Relaxed structures: CaYLi2Sn2

In CaYLi2Sn2, every Sn atom was replaced by Ga, In or Pb. Each began in the structure of CaYLi2Sn2, and the atoms and the lattice relaxed within its symmetry.

CaYLi2Sn2 (P-3m1), relaxed in HSE12s:
{"group": "P-3m1", "cell": {"a": 4.78, "c": 7.423}, "sites": [["Ca", "1a", 0, 0, 0], ["Li", "2d", "1/3", "2/3", 0.2728], ["Sn", "2d", "1/3", "2/3", 0.7243], ["Y", "1b", 0, 0, 0.5]]}

CaYLi2Ga2 (P-3m1), relaxed in PBEsol:
{"group": "P-3m1", "cell": {"a": 4.628, "c": 7.035}, "sites": [["Ca", "1a", 0, 0, 0], ["Ga", "2d", "1/3", "2/3", 0.7031], ["Li", "2d", "1/3", "2/3", 0.2749], ["Y", "1b", 0, 0, 0.5]]}

CaYLi2Ga2 (P-3m1), relaxed in HSE06:
{"group": "P-3m1", "cell": {"a": 4.691, "c": 7.162}, "sites": [["Ca", "1a", 0, 0, 0], ["Ga", "2d", "1/3", "2/3", 0.7018], ["Li", "2d", "1/3", "2/3", 0.2783], ["Y", "1b", 0, 0, 0.5]]}

CaYLi2Ga2 (P-3m1), relaxed in HSE12s:
{"group": "P-3m1", "cell": {"a": 4.704, "c": 7.179}, "sites": [["Ca", "1a", 0, 0, 0], ["Ga", "2d", "1/3", "2/3", 0.7015], ["Li", "2d", "1/3", "2/3", 0.2783], ["Y", "1b", 0, 0, 0.5]]}

CaYLi2In2 (P-3m1), relaxed in PBEsol:
{"group": "P-3m1", "cell": {"a": 4.882, "c": 7.077}, "sites": [["Ca", "1a", 0, 0, 0], ["In", "2d", "1/3", "2/3", 0.7123], ["Li", "2d", "1/3", "2/3", 0.2674], ["Y", "1b", 0, 0, 0.5]]}

CaYLi2In2 (P-3m1), relaxed in HSE06:
{"group": "P-3m1", "cell": {"a": 4.931, "c": 7.272}, "sites": [["Ca", "1a", 0, 0, 0], ["In", "2d", "1/3", "2/3", 0.709], ["Li", "2d", "1/3", "2/3", 0.2735], ["Y", "1b", 0, 0, 0.5]]}

CaYLi2In2 (P-3m1), relaxed in HSE12s:
{"group": "P-3m1", "cell": {"a": 4.943, "c": 7.285}, "sites": [["Ca", "1a", 0, 0, 0], ["In", "2d", "1/3", "2/3", 0.7087], ["Li", "2d", "1/3", "2/3", 0.2735], ["Y", "1b", 0, 0, 0.5]]}

CaYLi2Pb2 (P-3m1), relaxed in PBEsol:
{"group": "P-3m1", "cell": {"a": 4.791, "c": 7.334}, "sites": [["Ca", "1a", 0, 0, 0], ["Li", "2d", "1/3", "2/3", 0.2671], ["Pb", "2d", "1/3", "2/3", 0.7279], ["Y", "1b", 0, 0, 0.5]]}

CaYLi2Pb2 (P-3m1), relaxed in HSE06:
{"group": "P-3m1", "cell": {"a": 4.819, "c": 7.49}, "sites": [["Ca", "1a", 0, 0, 0], ["Li", "2d", "1/3", "2/3", 0.2692], ["Pb", "2d", "1/3", "2/3", 0.7265], ["Y", "1b", 0, 0, 0.5]]}

CaYLi2Pb2 (P-3m1), relaxed in HSE12s:
{"group": "P-3m1", "cell": {"a": 4.825, "c": 7.507}, "sites": [["Ca", "1a", 0, 0, 0], ["Li", "2d", "1/3", "2/3", 0.269], ["Pb", "2d", "1/3", "2/3", 0.7263], ["Y", "1b", 0, 0, 0.5]]}

CaYLi2Pb2 (P-3m1), held on the lattice of CaYLi2Sn2, relaxed in r2SCAN:
{"group": "P-3m1", "cell": {"a": 4.769, "c": 7.433}, "sites": [["Ca", "1a", 0, 0, 0], ["Li", "2d", "1/3", "2/3", 0.266], ["Pb", "2d", "1/3", "2/3", 0.7311], ["Y", "1b", 0, 0, 0.5]]}

CaYLi2Pb2 (P-3m1), held on the lattice of CaYLi2Sn2, relaxed in PBEsol:
{"group": "P-3m1", "cell": {"a": 4.736, "c": 7.266}, "sites": [["Ca", "1a", 0, 0, 0], ["Li", "2d", "1/3", "2/3", 0.2631], ["Pb", "2d", "1/3", "2/3", 0.7302], ["Y", "1b", 0, 0, 0.5]]}

CaYLi2Pb2 (P-3m1), held on the lattice of CaYLi2Sn2, relaxed in HSE06:
{"group": "P-3m1", "cell": {"a": 4.775, "c": 7.406}, "sites": [["Ca", "1a", 0, 0, 0], ["Li", "2d", "1/3", "2/3", 0.2656], ["Pb", "2d", "1/3", "2/3", 0.7285], ["Y", "1b", 0, 0, 0.5]]}

CaYLi2Pb2 (P-3m1), held on the lattice of CaYLi2Sn2, relaxed in HSE12s:
{"group": "P-3m1", "cell": {"a": 4.78, "c": 7.422}, "sites": [["Ca", "1a", 0, 0, 0], ["Li", "2d", "1/3", "2/3", 0.2654], ["Pb", "2d", "1/3", "2/3", 0.7283], ["Y", "1b", 0, 0, 0.5]]}
